Relaxed structures: EuI2

Films of EuI2 were cut with (001) or (100) faces. Each has the bulk's composition, and bare surfaces. The in-plane lattice was held at the bulk's, and all atoms relaxed.

The (001) surface of EuI2 (Pnma), 8.2 Å film, spin-polarized, relaxed in PBEsol:
12
Lattice="12.0584 0 0 0 4.7453 0 0 0 19.2498" pbc="T T F"
I 4.913 1.186 6.225
I 1.203 3.559 6.26
Eu 7.764 1.186 7.268
Eu 2.002 1.186 8.116
I 10.669 1.186 8.72
I 7.439 3.559 9.152
I 4.619 1.186 10.098
I 1.389 3.559 10.53
Eu 10.056 3.559 11.133
Eu 4.294 3.559 11.981
I 10.855 1.186 12.99
I 7.146 3.559 13.025

The (001) surface of EuI2 (Pnma), 8.2 Å film, spin-polarized, relaxed in r2SCAN:
12
Lattice="12.3553 0 0 0 4.8923 0 0 0 19.2498" pbc="T T F"
I 5.074 1.223 6.083
I 1.272 3.669 6.182
Eu 7.881 1.223 7.313
Eu 1.998 1.223 8.049
I 10.906 1.223 8.692
I 7.652 3.669 9.205
I 4.703 1.223 10.045
I 1.449 3.669 10.558
Eu 10.357 3.669 11.201
Eu 4.474 3.669 11.937
I 11.084 1.223 13.068
I 7.281 3.669 13.166

The (100) surface of EuI2 (Pnma), 12.1 Å film, spin-polarized, relaxed in PBEsol:
12
Lattice="4.7453 0 0 0 8.2249 0 0 0 22.5089" pbc="T T F"
I 1.186 3.112 6.509
I 1.186 7.164 6.6
Eu 3.559 5.11 7.487
Eu 1.186 1.074 9.076
I 3.559 3.081 9.925
I 3.559 7.206 9.98
I 1.186 1.019 12.529
I 1.186 5.144 12.584
Eu 3.559 7.151 13.433
Eu 1.186 3.115 15.022
I 3.559 1.061 15.909
I 3.559 5.113 16

The (100) surface of EuI2 (Pnma), 12.1 Å film, spin-polarized, relaxed in r2SCAN:
12
Lattice="4.8923 0 0 0 8.4047 0 0 0 22.5089" pbc="T T F"
I 1.223 3.198 6.422
I 1.223 7.315 6.52
Eu 3.669 5.227 7.385
Eu 1.223 1.101 9.04
I 3.669 3.138 9.856
I 3.669 7.373 9.929
I 1.223 1.032 12.58
I 1.223 5.267 12.653
Eu 3.669 7.303 13.469
Eu 1.223 3.177 15.124
I 3.669 1.089 15.989
I 3.669 5.207 16.087
